Sc8Si5C (I-4)

Sc8Si5C was built from Sc4C3 (I-43d) by replacing 83.3% of the C by Si in an ordered pattern.

Method
We optimised the atoms and lattice with plane-wave r2SCAN in our DFT code, keeping the symmetry. For comparison we relaxed it with the hybrid HSE06 (our DFT code), PBEsol (our DFT code) and the machine-learned potential PET-OMat-S.

Computing times, on virtual CPUs of a shared AMD EPYC server
Method | k-points | One run
r2SCAN (our DFT code) | 6×6×6 | 2.2 min on 1 CPU
PBEsol (our DFT code) | 6×6×6 | 65 s on 1 CPU
HSE06 (our DFT code) | 6×6×6 | 1.6 min on 8 CPUs
PET-OMat-S | n/a | under 1 s on 1 CPU
One run is the wall time to compute the 14-atom cell from scratch, at fixed geometry with those k-points, plus any analysis of its bands, orbitals and charges, which differs between methods.

The formation energy's elemental references include diamond-cubic C. HSE06 tends to make a metal's bands too wide and its moments too large, so a GGA is often nearer to measurement. The density of states is a broadened average over interpolated bands, and can be 20% or more from the value at the Fermi level itself.

Structure
The crystal is tetragonal, I-4 (No. 82), with a = 7.954 Å, c = 8.253 Å. Its sites are Si 8g (0.252, 0.120, 0.126), 2c (0, 1/2, 1/4); C 2b (0, 0, 1/2); Sc 8g (0.286, 0.061, 0.451), 8g (0.320, 0.428, 0.309).

Stability
At 0 K, r2SCAN finds no imaginary vibration at the zone centre.

Properties
Property | r2SCAN | HSE06 | PBEsol | PET-OMat-S
Formation energy (eV/atom) | −0.698 | −0.705 | −0.661 | −0.613
Volume per atom (Å³) | 18.65 | 18.59 | 18.00 | 18.65
Bulk modulus (GPa) | n/a | n/a | 90 | 81
Density of states within 0.4 eV of E_F (states/eV per atom) | 0.42 | 0.30 | 0.50 | n/a
Shear modulus (GPa) | n/a | n/a | 48 | 37
Debye temperature from elasticity (K) | n/a | n/a | 476 | 422

It has no band gap in r2SCAN, and the states at the Fermi level are mainly Sc d. It has none in HSE06 either. PBEsol in the program GPAW has no result, as it didn't converge within the allowed steps.